Relaxed structures: HfZr2CN2

In HfZr2CN2, every Zr atom was replaced by Ti or Mo. Each began in the structure of HfZr2CN2, and the atoms and the lattice relaxed within its symmetry.

HfZr2CN2 (P3m1), relaxed in LAK (VASP):
{"group": "P3m1", "cell": {"a": 3.282, "c": 8.04}, "sites": [["C", "1b", "1/3", "2/3", 0.3275], ["Hf", "1c", "2/3", "1/3", 0.17], ["N", "1a", 0, 0, 0.0004], ["N", "1c", "2/3", "1/3", 0.6724], ["Zr", "1a", 0, 0, 0.4971], ["Zr", "1b", "1/3", "2/3", 0.8325]]}

HfZr2CN2 (P3m1), relaxed in PBE (SIESTA):
{"group": "P3m1", "cell": {"a": 3.271, "c": 8.007}, "sites": [["C", "1b", "1/3", "2/3", 0.3294], ["Hf", "1c", "2/3", "1/3", 0.1692], ["N", "1a", 0, 0, 0.9994], ["N", "1c", "2/3", "1/3", 0.6715], ["Zr", "1a", 0, 0, 0.498], ["Zr", "1b", "1/3", "2/3", 0.8325]]}

HfTi2CN2 (P3m1), relaxed in PBE (SIESTA):
{"group": "P3m1", "cell": {"a": 3.12, "c": 7.581}, "sites": [["C", "1b", "1/3", "2/3", 0.3449], ["Hf", "1c", "2/3", "1/3", 0.1689], ["N", "1a", 0, 0, 0.9865], ["N", "1c", "2/3", "1/3", 0.6708], ["Ti", "1a", 0, 0, 0.5059], ["Ti", "1b", "1/3", "2/3", 0.823]]}

HfMo2CN2 (P3m1), unstable to distortion according to a learned potential, relaxed in r2SCAN (VASP):
{"group": "P3m1", "cell": {"a": 3.084, "c": 7.837}, "sites": [["C", "1b", "1/3", "2/3", 0.3392], ["Hf", "1c", "2/3", "1/3", 0.1685], ["Mo", "1a", 0, 0, 0.4874], ["Mo", "1b", "1/3", "2/3", 0.8319], ["N", "1a", 0, 0, 0.9992], ["N", "1c", "2/3", "1/3", 0.6737]]}

HfMo2CN2 (P3m1), unstable to distortion according to a learned potential, relaxed in LAK (VASP):
{"group": "P3m1", "cell": {"a": 3.108, "c": 7.925}, "sites": [["C", "1b", "1/3", "2/3", 0.3381], ["Hf", "1c", "2/3", "1/3", 0.1699], ["Mo", "1a", 0, 0, 0.4859], ["Mo", "1b", "1/3", "2/3", 0.8315], ["N", "1a", 0, 0, 0.0017], ["N", "1c", "2/3", "1/3", 0.673]]}

HfMo2CN2 (P3m1), unstable to distortion according to a learned potential, relaxed in PBE (SIESTA):
{"group": "P3m1", "cell": {"a": 3.103, "c": 7.87}, "sites": [["C", "1b", "1/3", "2/3", 0.3406], ["Hf", "1c", "2/3", "1/3", 0.1688], ["Mo", "1a", 0, 0, 0.4878], ["Mo", "1b", "1/3", "2/3", 0.8311], ["N", "1a", 0, 0, 0.9969], ["N", "1c", "2/3", "1/3", 0.6747]]}

HfTi2CN2 (P3m1), held on the lattice of HfZr2CN2, relaxed in r2SCAN (VASP):
{"group": "P3m1", "cell": {"a": 3.258, "c": 7.975}, "sites": [["C", "1b", "1/3", "2/3", 0.3394], ["Hf", "1c", "2/3", "1/3", 0.1705], ["N", "1a", 0, 0, 0.9933], ["N", "1c", "2/3", "1/3", 0.6734], ["Ti", "1a", 0, 0, 0.5031], ["Ti", "1b", "1/3", "2/3", 0.8203]]}

HfTi2CN2 (P3m1), held on the lattice of HfZr2CN2, relaxed in PBE (SIESTA):
{"group": "P3m1", "cell": {"a": 3.27, "c": 8.008}, "sites": [["C", "1b", "1/3", "2/3", 0.3409], ["Hf", "1c", "2/3", "1/3", 0.1709], ["N", "1a", 0, 0, 0.9914], ["N", "1c", "2/3", "1/3", 0.6731], ["Ti", "1a", 0, 0, 0.5031], ["Ti", "1b", "1/3", "2/3", 0.8205]]}
